Relaxed structures: TaNbO4

In TaNbO4, every Nb atom was replaced by Ti, V or W. Each began in the structure of TaNbO4, and the atoms and the lattice relaxed within its symmetry.

TaNbO4 (Cmmm), unstable to distortion according to a learned potential, relaxed in LDA (Quantum ESPRESSO):
{"group": "Cmmm", "cell": {"a": 6.922, "b": 6.931, "c": 2.863}, "sites": [["Nb", "2a", 0, 0, 0], ["O", "4g", 0.209, 0.5, 0], ["O", "4j", 0, 0.2137, 0.5], ["Ta", "2c", 0, 0.5, 0.5]]}

TaVO4 (Cmmm), spin-polarized, relaxed in r2SCAN (VASP):
{"group": "Cmmm", "cell": {"a": 6.574, "b": 6.695, "c": 3.029}, "sites": [["O", "4h", 0.1995, 0, 0.5], ["O", "4i", 0, 0.3061, 0], ["Ta", "2c", 0, 0.5, 0.5], ["V", "2a", 0, 0, 0]]}

TaWO4 (Cmmm), relaxed in r2SCAN (VASP):
{"group": "Cmmm", "cell": {"a": 7.023, "b": 7.069, "c": 2.766}, "sites": [["O", "4g", 0.2186, 0.5, 0], ["O", "4j", 0, 0.2158, 0.5], ["Ta", "2c", 0, 0.5, 0.5], ["W", "2a", 0, 0, 0]]}

TaWO4 (Cmmm), relaxed in LDA (Quantum ESPRESSO):
{"group": "Cmmm", "cell": {"a": 6.957, "b": 6.997, "c": 2.741}, "sites": [["O", "4g", 0.2183, 0.5, 0], ["O", "4j", 0, 0.2144, 0.5], ["Ta", "2c", 0, 0.5, 0.5], ["W", "2a", 0, 0, 0]]}

TaVO4 (Cmmm), held on the lattice of TaNbO4, spin-polarized, relaxed in r2SCAN (VASP):
{"group": "Cmmm", "cell": {"a": 6.99, "b": 6.999, "c": 2.892}, "sites": [["O", "4g", 0.193, 0.5, 0], ["O", "4j", 0, 0.2042, 0.5], ["Ta", "2c", 0, 0.5, 0.5], ["V", "2a", 0, 0, 0]]}
